Relaxed structures: Na2LiS3

In Na2LiS3, every S atom was replaced by Se or Te. Each began in the structure of Na2LiS3, and the atoms and the lattice relaxed within its symmetry.

Na2LiSe3 (Cmcm), held on the lattice of Na2LiS3, relaxed in PBEsol (GPAW):
{"group": "Cmcm", "cell": {"a": 12.743, "b": 7.34, "c": 5.158}, "sites": [["Li", "4c", 0, 0.3165, 0.25], ["Na", "8g", 0.1746, 0.1599, 0.75], ["Se", "4a", 0, 0, 0], ["Se", "8e", 0.1459, 0.5, 0]]}
